Relaxed structures: SiO2

The crystal structure of SiO2 was changed from P6522 to P6222 or P41212. The composition was held, and the atoms and the lattice relaxed within each structure's symmetry.

SiO2 (P41212), relaxed in PBE (CP2K):
{"group": "P4_12_12", "cell": {"a": 5.062, "c": 7.063}, "sites": [["O", "8b", 0.0979, 0.2403, 0.8234], ["Si", "4a", 0.2042, 0.7958, 0.25]]}
